Hexagonal Cu3Ag3Al2 from first principles

This crystal was built from Au3Ag3Al2 (P-62m) by replacing Au by Cu.

How was it computed?
The geometry is from r2SCAN (our DFT code, 500 eV cutoff) under symmetry constraints. Values from PBEsol (our DFT code) and the machine-learned potential PET-OMAD-S follow a separate relaxation.

Computing times, on virtual CPUs of a shared Intel Xeon server
Method | k-points | One run
r2SCAN (our DFT code) | 7×7×14 | 2.4 min on 1 CPU
PBEsol (our DFT code) | 7×7×14 | 1.7 min on 1 CPU
LAK (VASP) | 7×7×14 | not given
HSE06 (our DFT code) | 6×6×11 | 70 s on 8 CPUs
PET-OMAD-S | n/a | under 1 s on 1 CPU
One run is the wall time to compute the 8-atom cell from scratch, at fixed geometry with those k-points, plus any analysis of its bands, orbitals and charges, which differs between methods.

The resistivity is only the part that phonons cause in a perfect, ordered crystal, by the Boltzmann equation with harmonic phonons and no thermal expansion. In tests, half of 74 compounds measured 1.1 to 2 times r2SCAN's value, or 1.2 to 2.1 times PBEsol's, in part from their defects. A quarter measured more, carbides often several times as much, and a few about a third less than was computed. The mean over directions is the inverse of the mean conductivity, and is near a polycrystal's value.

What does the calculation predict?
Method | Formation energy (eV/atom) | Volume per atom (Å³) | Resistivity from phonons at 300 K (mean over directions), in μΩ cm | Bulk modulus (GPa)
r2SCAN | −0.072 | 14.54 | 8.4 | n/a
PBEsol | −0.090 | 14.27 | 8.0 | 128
PET-OMAD-S | −0.077 | 14.26 | n/a | 117

It has no band gap in r2SCAN. It has none in HSE06 either. The force field EAM disagrees on the volume per atom, giving 15.60 Å³.

What is known of its stability?
At 0 K, r2SCAN finds no imaginary vibration in a supercell of 160 atoms.

Where are the atoms?
The crystal is hexagonal (P-62m). Its primitive cell in POSCAR format:
Cu3Ag3Al2
1.0
6.971 0 0
-3.4855 6.037 0
0 0 2.7638
Al Ag Cu
2 3 3
Direct
0.3333 0.6667 0
0.6667 0.3333 0
0.24 0 0
0.76 0.76 0
0 0.24 0
0.6047 0 0.5
0.3953 0.3953 0.5
0 0.6047 0.5